Relaxed structures: Ge3Si

In Ge3Si, one Ge atom in 24 (next to 4 Ge) was replaced by P, As or In. All runs used one cell of 32 atoms, in which the atoms and the lattice relaxed.

Ge3Si (Pmm2), relaxed in r2SCAN (our DFT code):
{"group": "Pmm2", "cell": {"a": 3.95, "b": 6.526, "c": 6.841}, "sites": [["Ge", "2g", 0, 0.1886, 0.3391], ["Ge", "2h", 0.5, 0.1895, 0.8275], ["Ge", "2h", 0.5, 0.3117, 0.1662], ["Si", "2g", 0, 0.3179, 0.6671]]}

P substituting for Ge (next to 4 Ge) in Ge3Si (Pmm2), 1 in 24, relaxed in r2SCAN (our DFT code):
32
Lattice="0 6.5077 6.8196 0 -6.5242 6.8353 7.902 -6.5159 0.0078" pbc="T T T"
Ge 5.915 -4.499 1.139
Ge 1.976 -2.021 1.146
Ge 3.936 -5.304 2.31
Ge 7.891 -5.261 2.331
Ge 0.006 -1.21 2.336
Ge 3.945 -1.21 2.336
Si 7.89 -8.606 4.581
Si 3.959 -4.452 4.55
Si 3.963 -2.09 4.573
Si 0.001 2.066 4.568
Ge 5.908 -7.758 5.638
Ge 1.976 -5.253 5.644
Ge 5.924 -5.29 5.649
Ge 5.945 -1.242 5.63
Ge 1.976 -1.259 5.675
Ge 1.976 1.22 5.657
Ge 5.913 -8.569 7.959
Ge 1.976 -4.465 7.977
Ge 5.939 -4.507 7.966
Ge 5.94 -2.053 7.951
P 1.976 -2.045 7.969
Ge 1.976 2.034 7.96
Ge 0.017 -1.265 9.125
Ge 3.934 -1.265 9.125
Ge 0.015 1.204 9.13
Ge 3.962 -5.269 9.158
Si 3.95 -4.458 11.403
Si 7.894 -4.461 11.378
Si 0.028 -2.096 11.383
Si 3.923 -2.096 11.383
Ge 5.929 -5.298 12.476
Ge 1.976 -1.224 12.493

P substituting for Ge (next to 4 Ge) in Ge3Si (Pmm2), 1 in 24, relaxed in PBEsol (our DFT code):
32
Lattice="0 6.4942 6.8148 0 -6.5094 6.8292 7.9025 -6.5018 0.0072" pbc="T T T"
Ge 5.912 -4.492 1.137
Ge 1.976 -2.013 1.144
Ge 3.934 -5.296 2.308
Ge 7.891 -5.241 2.331
Ge 0.008 -1.204 2.339
Ge 3.943 -1.204 2.339
Si 3.961 -4.443 4.544
Si 7.89 -8.589 4.579
Si 3.964 -2.087 4.572
Si 0.002 2.061 4.569
Ge 5.905 -7.742 5.628
Ge 5.924 -5.278 5.642
Ge 1.976 -5.234 5.636
Ge 5.949 -1.24 5.621
Ge 1.976 -1.263 5.675
Ge 1.976 1.213 5.653
Ge 5.908 -8.547 7.95
Ge 5.946 -2.045 7.943
Ge 5.942 -4.499 7.959
Ge 1.976 -4.449 7.969
P 1.976 -2.037 7.962
Ge 1.976 2.03 7.954
Ge 0.018 -1.269 9.114
Ge 3.933 -1.269 9.114
Ge 0.017 1.198 9.122
Ge 3.962 -5.249 9.153
Si 7.893 -4.451 11.366
Si 3.949 -4.448 11.398
Si 0.032 -2.091 11.373
Si 3.919 -2.091 11.373
Ge 5.93 -5.285 12.464
Ge 1.976 -1.215 12.482

P substituting for Ge (next to 4 Ge) in Ge3Si (Pmm2), 1 in 24, relaxed in HSE06 (our DFT code):
32
Lattice="0 6.5208 6.8431 0 -6.5178 6.8401 7.912 -6.5193 -0.0015" pbc="T T T"
Ge 5.922 -4.501 1.133
Ge 1.978 -2.016 1.148
Ge 3.94 -5.303 2.312
Ge 7.903 -5.256 2.333
Ge 0.006 -1.203 2.342
Ge 3.95 -1.203 2.342
Si 7.901 -8.607 4.577
Si 3.963 -4.45 4.552
Si 3.967 -2.088 4.579
Si 0.003 2.071 4.58
Ge 5.914 -7.758 5.633
Ge 1.978 -5.247 5.647
Ge 5.954 -1.238 5.634
Ge 5.931 -5.284 5.653
Ge 1.978 -1.258 5.684
Ge 1.978 1.228 5.675
Ge 5.921 -8.558 7.962
Ge 1.978 -4.451 7.982
Ge 5.946 -4.5 7.975
P 1.978 -2.028 7.982
Ge 5.947 -2.039 7.964
Ge 1.978 2.048 7.981
Ge 0.02 -1.252 9.141
Ge 3.936 -1.252 9.141
Ge 3.965 -5.254 9.174
Ge 0.016 1.218 9.155
Si 3.953 -4.447 11.421
Si 7.905 -4.448 11.394
Si 0.03 -2.085 11.402
Si 3.926 -2.085 11.402
Ge 5.937 -5.283 12.494
Ge 1.978 -1.211 12.514

As substituting for Ge (next to 4 Ge) in Ge3Si (Pmm2), 1 in 24, relaxed in r2SCAN (our DFT code):
32
Lattice="0 6.5177 6.8671 0 -6.5291 6.878 7.9042 -6.5234 0.0054" pbc="T T T"
Ge 5.924 -4.499 1.143
Ge 1.976 -2.03 1.148
Ge 7.903 -7.751 2.344
Ge 3.949 -5.293 2.336
Ge 7.888 -5.289 2.349
Ge 3.953 -1.228 2.338
Si 7.889 -8.608 4.582
Si 3.959 -4.451 4.582
Si 7.901 -4.45 4.592
Si 3.968 -2.084 4.577
Ge 1.976 -1.232 5.627
Ge 5.925 -7.761 5.687
Ge 1.976 -5.273 5.678
Ge 5.928 -5.288 5.688
Ge 5.931 -1.238 5.682
Ge 1.976 1.24 5.681
Ge 5.92 -8.572 8.009
Ge 1.976 -4.546 8.028
Ge 5.933 -4.505 8.015
As 1.976 -2.038 8.018
Ge 5.936 -2.048 8.004
Ge 1.976 2.022 8.01
Ge 7.864 -7.758 9.243
Ge 3.969 -5.294 9.221
Ge 3.993 -1.234 9.238
Ge 0.003 1.224 9.203
Si 3.955 -4.455 11.464
Si 7.898 -4.457 11.455
Si 0.01 -2.089 11.473
Si 3.942 -2.089 11.473
Ge 5.928 -5.294 12.561
Ge 1.976 -1.236 12.572

As substituting for Ge (next to 4 Ge) in Ge3Si (Pmm2), 1 in 24, relaxed in PBEsol (our DFT code):
32
Lattice="0 6.5095 6.8469 0 -6.5245 6.8612 7.9121 -6.517 0.0071" pbc="T T T"
Ge 5.928 -4.497 1.141
Ge 1.978 -2.026 1.145
Ge 3.952 -5.288 2.33
Ge 7.895 -5.279 2.345
Ge 0.002 -1.226 2.337
Ge 3.954 -1.226 2.337
Si 7.895 -8.604 4.58
Si 3.965 -4.449 4.573
Si 7.909 -4.446 4.586
Si 3.973 -2.088 4.573
Ge 1.978 -1.234 5.618
Ge 5.927 -7.755 5.668
Ge 1.978 -5.268 5.657
Ge 5.934 -5.285 5.671
Ge 5.941 -1.238 5.661
Ge 1.978 1.237 5.665
Ge 5.92 -8.566 7.988
Ge 1.978 -4.541 8.006
Ge 5.94 -4.504 7.995
As 1.978 -2.038 7.996
Ge 5.948 -2.049 7.981
Ge 1.978 2.021 7.99
Ge 7.871 -7.755 9.214
Ge 3.973 -5.287 9.199
Ge 3.997 -1.238 9.207
Ge 0.004 1.222 9.177
Si 3.959 -4.454 11.44
Si 7.904 -4.456 11.428
Si 0.012 -2.093 11.443
Si 3.944 -2.093 11.443
Ge 5.934 -5.293 12.525
Ge 1.978 -1.235 12.535

As substituting for Ge (next to 4 Ge) in Ge3Si (Pmm2), 1 in 24, relaxed in HSE06 (our DFT code):
32
Lattice="0 6.5341 6.8835 0 -6.5309 6.8805 7.9123 -6.5325 -0.0015" pbc="T T T"
Ge 5.931 -4.504 1.138
Ge 1.978 -2.027 1.151
Ge 7.911 -7.753 2.342
Ge 3.953 -5.294 2.337
Ge 3.958 -1.221 2.343
Ge 7.897 -5.288 2.35
Si 7.897 -8.622 4.582
Si 3.961 -4.455 4.584
Si 7.91 -4.454 4.594
Si 3.971 -2.089 4.583
Ge 1.978 -1.232 5.637
Ge 5.93 -7.77 5.68
Ge 1.978 -5.277 5.678
Ge 5.933 -5.291 5.69
Ge 5.939 -1.238 5.682
Ge 1.978 1.248 5.695
Ge 5.926 -8.573 8.01
Ge 1.978 -4.54 8.029
Ge 5.938 -4.503 8.02
As 1.978 -2.029 8.026
Ge 5.942 -2.041 8.012
Ge 1.978 2.039 8.027
Ge 7.876 -7.755 9.243
Ge 3.971 -5.286 9.232
Ge 3.993 -1.223 9.245
Ge 0.003 1.24 9.221
Si 3.958 -4.452 11.476
Si 7.907 -4.453 11.466
Si 0.011 -2.087 11.483
Si 3.945 -2.087 11.483
Ge 5.935 -5.29 12.572
Ge 1.978 -1.23 12.585

In substituting for Ge (next to 4 Ge) in Ge3Si (Pmm2), 1 in 24, relaxed in r2SCAN (our DFT code):
32
Lattice="0 6.5809 6.8948 0 -6.5726 6.8869 7.889 -6.5768 -0.0039" pbc="T T T"
Ge 5.942 -4.51 1.136
Ge 1.972 -2.074 1.128
Ge 7.866 -7.849 2.318
Ge 3.968 -1.272 2.322
Ge 0.002 1.182 2.342
Ge 3.973 -5.306 2.365
Si 3.934 -4.465 4.614
Si 7.876 -4.467 4.569
Si 0.006 -2.086 4.566
Si 3.938 -2.086 4.566
Ge 1.972 -1.176 5.586
Ge 5.949 -7.807 5.722
Ge 1.972 -5.385 5.704
Ge 5.921 -5.325 5.704
Ge 5.885 -1.23 5.726
Ge 1.972 1.278 5.666
Ge 5.953 -8.626 8.027
Ge 1.972 -4.618 8.022
Ge 5.891 -4.506 8.027
In 1.972 -2.052 8.006
Ge 5.881 -2.049 8.031
Ge 1.972 2.041 8.026
Ge 3.942 -5.391 9.229
Ge 7.82 -7.739 9.314
Ge 7.86 -5.302 9.256
Ge 4.014 -1.162 9.318
Si 7.847 -8.661 11.502
Si 3.958 -4.463 11.46
Si 3.987 -2.085 11.506
Si 0.011 2.116 11.509
Ge 5.913 -5.321 12.595
Ge 1.972 -1.273 12.576

In substituting for Ge (next to 4 Ge) in Ge3Si (Pmm2), 1 in 24, relaxed in PBEsol (our DFT code):
32
Lattice="0 6.5718 6.8889 0 -6.5637 6.8812 7.878 -6.5677 -0.0039" pbc="T T T"
Ge 5.937 -4.504 1.134
Ge 1.969 -2.07 1.127
Ge 7.852 -7.844 2.316
Ge 3.965 -1.276 2.32
Ge 0.003 1.177 2.344
Ge 3.968 -5.293 2.366
Si 3.927 -4.457 4.614
Si 7.864 -4.459 4.564
Si 0.006 -2.085 4.563
Si 3.933 -2.085 4.563
Ge 1.969 -1.172 5.579
Ge 5.942 -7.796 5.715
Ge 1.969 -5.381 5.697
Ge 5.912 -5.318 5.697
Ge 5.875 -1.228 5.719
Ge 1.969 1.28 5.661
Ge 5.952 -8.613 8.019
Ge 1.969 -4.61 8.014
Ge 5.88 -4.5 8.019
In 1.969 -2.048 7.995
Ge 5.865 -2.046 8.023
Ge 1.969 2.037 8.019
Ge 3.936 -5.387 9.225
Ge 7.817 -7.727 9.309
Ge 7.849 -5.289 9.251
Ge 4 -1.159 9.313
Si 3.953 -4.455 11.449
Si 7.834 -8.652 11.495
Si 3.983 -2.084 11.499
Si 0.012 2.114 11.503
Ge 5.905 -5.314 12.582
Ge 1.969 -1.276 12.564

In substituting for Ge (next to 4 Ge) in Ge3Si (Pmm2), 1 in 24, relaxed in HSE06 (our DFT code):
32
Lattice="0 6.5788 6.9041 0 -6.5676 6.8934 7.9212 -6.5732 -0.0053" pbc="T T T"
Ge 5.965 -4.508 1.139
Ge 1.98 -2.069 1.133
Ge 7.903 -7.845 2.316
Ge 3.979 -1.272 2.321
Ge 0.002 1.187 2.344
Ge 3.99 -5.303 2.363
Si 3.951 -4.463 4.618
Si 7.909 -4.465 4.576
Si 0.004 -2.082 4.575
Si 3.956 -2.082 4.575
Ge 1.98 -1.181 5.589
Ge 5.97 -7.805 5.724
Ge 1.98 -5.376 5.704
Ge 5.944 -5.319 5.707
Ge 5.912 -1.232 5.729
Ge 1.98 1.279 5.673
Ge 5.97 -8.616 8.041
Ge 1.98 -4.616 8.031
Ge 5.917 -4.503 8.038
In 1.98 -2.047 8.021
Ge 5.912 -2.042 8.047
Ge 1.98 2.038 8.04
Ge 3.958 -5.381 9.238
Ge 7.851 -7.74 9.316
Ge 7.892 -5.297 9.262
Ge 4.03 -1.166 9.321
Si 7.88 -8.653 11.516
Si 3.973 -4.459 11.475
Si 4.001 -2.08 11.522
Si 0.009 2.116 11.522
Ge 5.938 -5.313 12.606
Ge 1.98 -1.273 12.587

In substituting for Ge (next to 4 Ge) in Ge3Si (Pmm2), 1 in 24, relaxed in LDA (CP2K):
32
Lattice="0 6.4948 6.8001 0 -6.4867 6.7924 7.7842 -6.4908 -0.0039" pbc="T T T"
Ge 5.865 -4.449 1.121
Ge 1.946 -2.049 1.113
Ge 7.758 -7.75 2.279
Ge 3.921 -5.234 2.329
Ge 3.918 -1.259 2.283
Ge 0.002 1.161 2.305
Si 7.771 -4.411 4.504
Si 0.005 -2.056 4.503
Si 3.887 -2.056 4.503
Si 3.881 -4.409 4.553
Ge 1.946 -1.154 5.511
Ge 5.87 -7.702 5.648
Ge 1.946 -5.32 5.63
Ge 5.843 -5.258 5.63
Ge 1.946 1.263 5.593
Ge 5.806 -1.212 5.652
Ge 5.879 -8.514 7.917
Ge 1.946 -4.56 7.913
Ge 5.811 -4.445 7.917
In 1.946 -2.028 7.895
Ge 5.798 -2.023 7.921
Ge 1.946 2.015 7.917
Ge 3.89 -5.326 9.098
Ge 7.755 -5.229 9.125
Ge 7.718 -7.632 9.183
Ge 3.959 -1.142 9.186
Si 7.741 -8.546 11.345
Si 3.906 -4.407 11.3
Si 3.935 -2.056 11.349
Si 0.011 2.086 11.354
Ge 5.834 -5.254 12.427
Ge 1.946 -1.258 12.408
